Relaxed structures: Li2SnGeS4

Biaxial strain was applied to Li2SnGeS4 in the (100) plane. Positive strain is tensile. Indices refer to the conventional cell of the ordered crystal (Cm). The atoms and the rest of the lattice relaxed, so that the only stress is the imposed one.

Li2SnGeS4 (Cm), relaxed in PBEsol (GPAW):
{"group": "Cm", "cell": {"a": 7.818, "b": 9.184, "c": 5.895, "beta": 128.92}, "sites": [["Ge", "2a", 0.0114, 0.5, 0.5234], ["Li", "4b", 0.4979, 0.2517, 0.9998], ["S", "2a", 0.0197, 0.5, 0.1508], ["S", "2a", 0.3623, 0.5, 0.9348], ["S", "4b", 0.3412, 0.201, 0.4946], ["Sn", "2a", 0.4627, 0.5, 0.4652]]}

Li2SnGeS4 (Cm), relaxed in LAK (VASP):
{"group": "Cm", "cell": {"a": 8.522, "b": 9.276, "c": 6.057, "beta": 131.22}, "sites": [["Ge", "2a", 0.0138, 0.5, 0.5224], ["Li", "4b", 0.498, 0.2537, 0.9982], ["S", "2a", 0.0294, 0.5, 0.1651], ["S", "2a", 0.3503, 0.5, 0.9436], ["S", "4b", 0.3506, 0.1968, 0.4873], ["Sn", "2a", 0.4437, 0.5, 0.461]]}

Li2SnGeS4 (Cm), -0.5% biaxial strain in the (100) plane, relaxed in HSE06 (VASP):
{"group": "Cm", "cell": {"a": 8.312, "b": 9.125, "c": 5.918, "beta": 130.15}, "sites": [["Ge", "2a", 0.0143, 0.5, 0.5242], ["Li", "4b", 0.4989, 0.254, 0.998], ["S", "2a", 0.0325, 0.5, 0.1649], ["S", "2a", 0.3498, 0.5, 0.9402], ["S", "4b", 0.347, 0.1974, 0.4861], ["Sn", "2a", 0.446, 0.5, 0.4658]]}

Li2SnGeS4 (Cm), -0.5% biaxial strain in the (100) plane, relaxed in PBEsol (GPAW):
{"group": "Cm", "cell": {"a": 7.845, "b": 9.138, "c": 5.866, "beta": 128.7}, "sites": [["Ge", "2a", 0.0116, 0.5, 0.5238], ["Li", "4b", 0.4983, 0.2521, 0.9995], ["S", "2a", 0.0226, 0.5, 0.1521], ["S", "2a", 0.3604, 0.5, 0.9348], ["S", "4b", 0.3403, 0.2012, 0.493], ["Sn", "2a", 0.4625, 0.5, 0.4674]]}

Li2SnGeS4 (Cm), -0.5% biaxial strain in the (100) plane, relaxed in r2SCAN (VASP):
{"group": "Cm", "cell": {"a": 8.312, "b": 9.139, "c": 5.916, "beta": 130.16}, "sites": [["Ge", "2a", 0.0138, 0.5, 0.5234], ["Li", "4b", 0.4991, 0.2548, 0.9989], ["S", "2a", 0.0316, 0.5, 0.1629], ["S", "2a", 0.3504, 0.5, 0.9415], ["S", "4b", 0.3469, 0.1979, 0.4856], ["Sn", "2a", 0.4465, 0.5, 0.4663]]}

Li2SnGeS4 (Cm), -0.5% biaxial strain in the (100) plane, relaxed in LAK (VASP):
{"group": "Cm", "cell": {"a": 8.535, "b": 9.228, "c": 6.028, "beta": 131.07}, "sites": [["Ge", "2a", 0.0141, 0.5, 0.5226], ["Li", "4b", 0.4981, 0.254, 0.9978], ["S", "2a", 0.0311, 0.5, 0.1657], ["S", "2a", 0.3494, 0.5, 0.9437], ["S", "4b", 0.3495, 0.1969, 0.4859], ["Sn", "2a", 0.4446, 0.5, 0.4639]]}

Li2SnGeS4 (Cm), -1% biaxial strain in the (100) plane, relaxed in HSE06 (VASP):
{"group": "Cm", "cell": {"a": 8.33, "b": 9.079, "c": 5.889, "beta": 129.98}, "sites": [["Ge", "2a", 0.0146, 0.5, 0.5244], ["Li", "4b", 0.4988, 0.2543, 0.9976], ["S", "2a", 0.0348, 0.5, 0.1658], ["S", "2a", 0.3487, 0.5, 0.9403], ["S", "4b", 0.346, 0.1975, 0.4845], ["Sn", "2a", 0.4467, 0.5, 0.4685]]}

Li2SnGeS4 (Cm), -1% biaxial strain in the (100) plane, relaxed in PBEsol (GPAW):
{"group": "Cm", "cell": {"a": 7.871, "b": 9.092, "c": 5.836, "beta": 128.47}, "sites": [["Ge", "2a", 0.0119, 0.5, 0.5242], ["Li", "4b", 0.4986, 0.2526, 0.9992], ["S", "2a", 0.0256, 0.5, 0.1535], ["S", "2a", 0.3585, 0.5, 0.9348], ["S", "4b", 0.3394, 0.2013, 0.4912], ["Sn", "2a", 0.4625, 0.5, 0.4698]]}

Li2SnGeS4 (Cm), -1% biaxial strain in the (100) plane, relaxed in r2SCAN (VASP):
{"group": "Cm", "cell": {"a": 8.326, "b": 9.093, "c": 5.886, "beta": 129.98}, "sites": [["Ge", "2a", 0.0141, 0.5, 0.5239], ["Li", "4b", 0.4989, 0.2545, 0.998], ["S", "2a", 0.034, 0.5, 0.1641], ["S", "2a", 0.3494, 0.5, 0.9419], ["S", "4b", 0.3456, 0.198, 0.4838], ["Sn", "2a", 0.4477, 0.5, 0.4697]]}

Li2SnGeS4 (Cm), -1% biaxial strain in the (100) plane, relaxed in LAK (VASP):
{"group": "Cm", "cell": {"a": 8.55, "b": 9.182, "c": 5.999, "beta": 130.91}, "sites": [["Ge", "2a", 0.0143, 0.5, 0.5226], ["Li", "4b", 0.4982, 0.2543, 0.9978], ["S", "2a", 0.0327, 0.5, 0.166], ["S", "2a", 0.3484, 0.5, 0.9436], ["S", "4b", 0.3486, 0.197, 0.4846], ["Sn", "2a", 0.4453, 0.5, 0.4663]]}

Li2SnGeS4 (Cm), -1.5% biaxial strain in the (100) plane, relaxed in HSE06 (VASP):
{"group": "Cm", "cell": {"a": 8.343, "b": 9.033, "c": 5.854, "beta": 129.78}, "sites": [["Ge", "2a", 0.0148, 0.5, 0.5244], ["Li", "4b", 0.4985, 0.2545, 0.9975], ["S", "2a", 0.0371, 0.5, 0.1663], ["S", "2a", 0.3476, 0.5, 0.94], ["S", "4b", 0.3451, 0.1975, 0.4829], ["Sn", "2a", 0.4478, 0.5, 0.4716]]}

Li2SnGeS4 (Cm), -1.5% biaxial strain in the (100) plane, relaxed in PBEsol (GPAW):
{"group": "Cm", "cell": {"a": 7.918, "b": 9.046, "c": 5.801, "beta": 128.32}, "sites": [["Ge", "2a", 0.0124, 0.5, 0.5247], ["Li", "4b", 0.4979, 0.253, 0.9984], ["S", "2a", 0.03, 0.5, 0.1557], ["S", "2a", 0.3565, 0.5, 0.9355], ["S", "4b", 0.3386, 0.2013, 0.4885], ["Sn", "2a", 0.4627, 0.5, 0.4735]]}

Li2SnGeS4 (Cm), -1.5% biaxial strain in the (100) plane, relaxed in r2SCAN (VASP):
{"group": "Cm", "cell": {"a": 8.352, "b": 9.047, "c": 5.853, "beta": 129.88}, "sites": [["Ge", "2a", 0.0143, 0.5, 0.5235], ["Li", "4b", 0.4987, 0.2551, 0.9984], ["S", "2a", 0.0363, 0.5, 0.1643], ["S", "2a", 0.3482, 0.5, 0.9417], ["S", "4b", 0.3449, 0.198, 0.482], ["Sn", "2a", 0.4485, 0.5, 0.4728]]}

Li2SnGeS4 (Cm), -1.5% biaxial strain in the (100) plane, relaxed in LAK (VASP):
{"group": "Cm", "cell": {"a": 8.568, "b": 9.136, "c": 5.964, "beta": 130.75}, "sites": [["Ge", "2a", 0.0146, 0.5, 0.5227], ["Li", "4b", 0.4977, 0.2545, 0.9973], ["S", "2a", 0.0352, 0.5, 0.1669], ["S", "2a", 0.3474, 0.5, 0.9439], ["S", "4b", 0.3476, 0.1971, 0.4826], ["Sn", "2a", 0.4465, 0.5, 0.4698]]}

Li2SnGeS4 (Cm), -1.5% biaxial strain in the (100) plane, other dimensions held, relaxed in HSE06 (VASP):
{"group": "Cm", "cell": {"a": 8.255, "b": 9.033, "c": 5.859, "beta": 129.95}, "sites": [["Ge", "2a", 0.0142, 0.5, 0.5238], ["Li", "4b", 0.4978, 0.2538, 0.9972], ["S", "2a", 0.0337, 0.5, 0.1633], ["S", "2a", 0.3506, 0.5, 0.9405], ["S", "4b", 0.3447, 0.1982, 0.4845], ["Sn", "2a", 0.4511, 0.5, 0.4721]]}

Li2SnGeS4 (Cm), -1.5% biaxial strain in the (100) plane, other dimensions held, relaxed in PBEsol (GPAW):
{"group": "Cm", "cell": {"a": 7.769, "b": 9.046, "c": 5.807, "beta": 128.48}, "sites": [["Ge", "2a", 0.0112, 0.5, 0.5229], ["Li", "4b", 0.4985, 0.2522, 0.9995], ["S", "2a", 0.0208, 0.5, 0.1478], ["S", "2a", 0.3614, 0.5, 0.9346], ["S", "4b", 0.338, 0.2022, 0.4926], ["Sn", "2a", 0.468, 0.5, 0.4738]]}

Li2SnGeS4 (Cm), -1.5% biaxial strain in the (100) plane, other dimensions held, relaxed in r2SCAN (VASP):
{"group": "Cm", "cell": {"a": 8.246, "b": 9.047, "c": 5.856, "beta": 129.92}, "sites": [["Ge", "2a", 0.0137, 0.5, 0.5234], ["Li", "4b", 0.4982, 0.2539, 0.9977], ["S", "2a", 0.0326, 0.5, 0.1615], ["S", "2a", 0.3512, 0.5, 0.9418], ["S", "4b", 0.3444, 0.1987, 0.4841], ["Sn", "2a", 0.4518, 0.5, 0.473]]}

Li2SnGeS4 (Cm), -1.5% biaxial strain in the (100) plane, other dimensions held, relaxed in LAK (VASP):
{"group": "Cm", "cell": {"a": 8.473, "b": 9.136, "c": 5.967, "beta": 130.84}, "sites": [["Ge", "2a", 0.014, 0.5, 0.5223], ["Li", "4b", 0.4975, 0.254, 0.9973], ["S", "2a", 0.0315, 0.5, 0.1636], ["S", "2a", 0.3501, 0.5, 0.9438], ["S", "4b", 0.3474, 0.1977, 0.4848], ["Sn", "2a", 0.449, 0.5, 0.4695]]}
